Orthorhombic Cd6SSe2Te3 from first principles

The starting structure is that of Cd2SeTe (P-4m2), with 1/3 of the Se replaced by S in one ordered arrangement.

Method
The geometry is from PBEsol (our DFT code, 420 eV cutoff) under symmetry constraints. Single-point runs followed with the hybrid HSE06 (VASP). Values from the machine-learned potential PET-OMAD-S follow a separate relaxation.

Computing times, on virtual CPUs of a shared AMD EPYC server
Method | k-points | One run
PBEsol (our DFT code) | 5×2×4 | 83 s on 1 CPU
r2SCAN (our DFT code) | 5×2×4 | 75 s on 1 CPU
r2SCANh (VASP) | 3×1×2 | not given
HSE06 (VASP) | 3×1×2 | not given
PET-OMAD-S | n/a | under 1 s on 1 CPU
One run is the wall time to compute the 12-atom cell from scratch, at fixed geometry with those k-points, plus any analysis of its bands, orbitals and charges, which differs between methods.

Spin-orbit coupling is left out of the properties listed below, though the crystal holds Te. The formation energy's elemental references include the S8 molecule.

Structure
The crystal is orthorhombic (Pmm2). Its primitive cell in JSON:
{"lattice_angstrom": [[4.4258, 0.0, 0.0], [0.0, 13.278, 0.0], [0.0, 0.0, 6.2093]], "species": ["S", "Se", "Se", "Cd", "Cd", "Cd", "Cd", "Cd", "Cd", "Te", "Te", "Te"], "fractional": [[0.5, 0.5, 0.0019], [0.5, 0.8301, 0.9989], [0.5, 0.1699, 0.9989], [0.5, 0.6593, 0.7717], [0.0, 0.8319, 0.2348], [0.5, 0.0, 0.7718], [0.0, 0.1681, 0.2348], [0.5, 0.3407, 0.7717], [0.0, 0.5, 0.2156], [0.0, 0.6628, 0.4995], [0.0, 0.0, 0.5008], [0.0, 0.3372, 0.4995]]}

Stability
At 0 K, PBEsol finds no imaginary vibration at the zone centre.

Properties
Method | Band gap (eV) | Formation energy (eV/atom) | Volume per atom (Å³) | Bulk modulus (GPa)
PBEsol | 0.41 | −0.464 | 30.41 | 47
HSE06 | 1.42 | n/a | n/a | n/a
PET-OMAD-S | n/a | −0.462 | 30.45 | 46

In PBEsol the gap is direct; the valence edge is mainly Te p and Se p. r2SCAN in our DFT code disagrees on the formation energy, giving −0.651 eV/atom.